Trigonal Sr2BiNbO6 from first principles

This crystal was derived from Ba2BiNbO6 (R-3) by replacing Ba by Sr.

How was it computed?
Structure relaxed by r2SCAN in our DFT code. Also run on that structure: the hybrid HSE06 (VASP). Relaxed separately: PBEsol (our DFT code).

Computing times, on virtual CPUs of a shared AMD EPYC server
Method | k-points | One run
r2SCAN (our DFT code) | 5×5×5 | 29 s on 1 CPU
PBEsol (our DFT code) | 5×5×5 | 15 s on 1 CPU
SCAN (VASP) | 5×5×5 | not given
HLE17 (VASP) | 5×5×5 | not given
HSE06 (VASP) | 3×3×3 | not given
MN12-SX (VASP) | 3×3×3 | not given
HSE06+BSE (VASP) | 6×6×6 | not given
One run is the wall time to compute the 10-atom cell from scratch, at fixed geometry with those k-points, plus any analysis of its bands, orbitals and charges, which differs between methods. The time of a method with +BSE in its name includes its semilocal bands and screening, but not the run whose gap it borrows.

Spin-orbit coupling is left out of the properties listed below, though the crystal holds Bi.

Where are the atoms?
data_Sr2BiNbO6
_symmetry_space_group_name_H-M 'R-3'
_symmetry_Int_Tables_number 148
_cell_length_a 6.006
_cell_length_b 6.006
_cell_length_c 14.224
_cell_angle_alpha 90
_cell_angle_beta 90
_cell_angle_gamma 120
loop_
_atom_site_label
_atom_site_fract_x
_atom_site_fract_y
_atom_site_fract_z
O1 0.0371 0.4306 0.2478
Nb1 0 0 0.5
Sr1 0 0 0.2594
Bi1 0 0 0

Sr has 6 O at 2.49 to 2.79 Å; Nb has 6 O at 2.00 Å; Bi has 6 O at 2.34 Å.

What is known of its stability?
At 0 K, r2SCAN finds it unstable, with imaginary vibration at the zone centre (down to 36i cm⁻¹), though local-orbital PBEsol in the program SIESTA finds no imaginary vibration at the zone centre.

What does the calculation predict?
Band gap (eV): r2SCAN gives 2.32, HSE06 gives 3.04, PBEsol gives 1.98
Formation energy (eV/atom): r2SCAN gives −2.678, PBEsol gives −2.536
Volume per atom (Å³): r2SCAN gives 14.81, PBEsol gives 14.63
Bulk modulus (GPa): PBEsol gives 129
Harmonic-mean electron mass (m_e): r2SCAN gives 0.541, PBEsol gives 0.510
Harmonic-mean hole mass (m_e): r2SCAN gives 0.44, PBEsol gives 0.44

In r2SCAN the gap is indirect; the valence edge is mainly O p and Bi s; the conduction edge is mainly Nb d and Bi p. Excitons were added by the Bethe-Salpeter equation (HSE06+BSE, in VASP), on r2SCAN bands moved rigidly to the gap of HSE06. The equation's k-mesh and limited bands can put its refractive index 5% off, or 10% near the absorption edge. HSE06's gap is often 1 to 3 eV too narrow in a wide-gap crystal, and about 1 eV in a thin film, which puts the excitons too low by as much, and an index up to 15% too high. In HSE06+BSE, the mean refractive index at 589 nm is 2.57.